Relaxed structures: W4FeNiB4

In W4FeNiB4, every W atom was replaced by Cr, Mn or Mo. Each began in the structure of W4FeNiB4, and the atoms and the lattice relaxed within its symmetry.

W4FeNiB4 (C2/m), relaxed in revPBE (SIESTA):
{"group": "C2/m", "cell": {"a": 8.504, "b": 3.197, "c": 8.495, "beta": 114.33}, "sites": [["B", "4i", 0.1466, 0, 0.647], ["B", "4i", 0.1509, 0.5, 0.15], ["Fe", "2d", 0, 0.5, 0.5], ["Ni", "2a", 0, 0, 0], ["W", "4i", 0.1498, 0.5, 0.8487], ["W", "4i", 0.15, 0, 0.3526]]}

Mn4FeNiB4 (C2/m), spin-polarized, relaxed in revPBE (SIESTA) (doubtful):
{"group": "C2/m", "cell": {"a": 7.989, "b": 3.094, "c": 7.979, "beta": 111.38}, "sites": [["B", "4i", 0.149, 0.5, 0.149], ["B", "4i", 0.1552, 0, 0.656], ["Fe", "2d", 0, 0.5, 0.5], ["Mn", "4i", 0.1449, 0, 0.3506], ["Mn", "4i", 0.1529, 0.5, 0.8518], ["Ni", "2a", 0, 0, 0]]}

Mo4FeNiB4 (C2/m), relaxed in revPBE (SIESTA):
{"group": "C2/m", "cell": {"a": 8.507, "b": 3.179, "c": 8.494, "beta": 114.44}, "sites": [["B", "4i", 0.1477, 0, 0.648], ["B", "4i", 0.1511, 0.5, 0.1503], ["Fe", "2d", 0, 0.5, 0.5], ["Mo", "4i", 0.1501, 0, 0.3525], ["Mo", "4i", 0.1504, 0.5, 0.8484], ["Ni", "2a", 0, 0, 0]]}

Mn4FeNiB4 (C2/m), held on the lattice of W4FeNiB4, spin-polarized, relaxed in PBEsol (Quantum ESPRESSO):
{"group": "C2/m", "cell": {"a": 8.395, "b": 3.164, "c": 8.387, "beta": 114.46}, "sites": [["B", "4i", 0.1494, 0.5, 0.1481], ["B", "4i", 0.156, 0, 0.6564], ["Fe", "2d", 0, 0.5, 0.5], ["Mn", "4i", 0.1464, 0, 0.3488], ["Mn", "4i", 0.155, 0.5, 0.85], ["Ni", "2a", 0, 0, 0]]}

Mn4FeNiB4 (C2/m), held on the lattice of W4FeNiB4, spin-polarized, relaxed in revPBE (SIESTA):
{"group": "C2/m", "cell": {"a": 8.504, "b": 3.197, "c": 8.496, "beta": 114.33}, "sites": [["B", "4i", 0.1491, 0.5, 0.1503], ["B", "4i", 0.1583, 0, 0.6549], ["Fe", "2d", 0, 0.5, 0.5], ["Mn", "4i", 0.1461, 0, 0.3498], ["Mn", "4i", 0.1533, 0.5, 0.8507], ["Ni", "2a", 0, 0, 0]]}
